Magnetic moments of LuV4P2 (P42/mnm)

The starting structure is that of LuFe4Ge2 (Pnnm), with Fe replaced by V, and Ge replaced by P.

Method
VASP relaxed the atoms and the lattice in PBE, with PBE PAW potentials (P, V_pv, Lu_3), a 520 eV cutoff, Gaussian smearing of 0.1 eV and 4×4×8 k-points along the computed cell's own vectors. The spins are collinear and spin–orbit coupling is left out, so no moment has an orbital part. An atom's moment is the part within a sphere round it, so the atoms' moments needn't add up to the cell's.

Computing times, on virtual CPUs of a shared Intel Xeon server
Method | k-points | Work | Runs | Total CPU time
PBE (VASP) | 4×4×8 | 1 cell of 14 atoms, relaxed | 6 | 8.1 h
A total includes any relaxation, mostly from another method's geometry, and further runs for band edges, spin states, other properties or references, whose cells and meshes can differ.

The atoms moved far, or the cell changed much in shape, as it relaxed. So its bonds may not be those of the starting structure. The PBE formation energy is against the pure elements, each relaxed by the same method, and has no fitted corrections. In a test on known compounds, such values lay typically 0.05 eV per atom from measured enthalpies, and over 0.18 in one case of ten. It doesn't show whether the crystal is stable against other compounds.

Structure
The crystal is tetragonal, P42/mnm (No. 136), with a = 7.864 Å, c = 3.341 Å. These and the sites are of the conventional cell, and the computed one has 14 atoms.

Element | Site | Position | Spin moment in PBE (μB)
P | 4g | 0.2067, 0.7933, 0 | 0.00
V | 8i | 0.0776, 0.3347, 0 | 0.00
Lu | 2b | 0, 0, 1/2 | 0.00

Results
Property | Method and value
Net spin moment of the 14-atom cell | PBE gives 0.00 μB
Formation energy | PBE gives −0.765 eV/atom
Volume | PBE gives 14.76 Å³ per atom

In PBE the state given has no atom with a moment of 0.1 μB or more, and no gap or one of under 0.1 eV. Its spins started with sizes of 2.5 μB on V. The crystal was first relaxed from a start with parallel spins, and two other patterns of signs were then tried at that geometry. Both ended with much the same moments as the first. An order that wasn't tried may lie lower. The relaxation kept the symmetry of the atoms and their starting spins. Any distortions of under 0.02 Å were then averaged out. The crystal started in the space group Pnnm and ended in P42/mnm.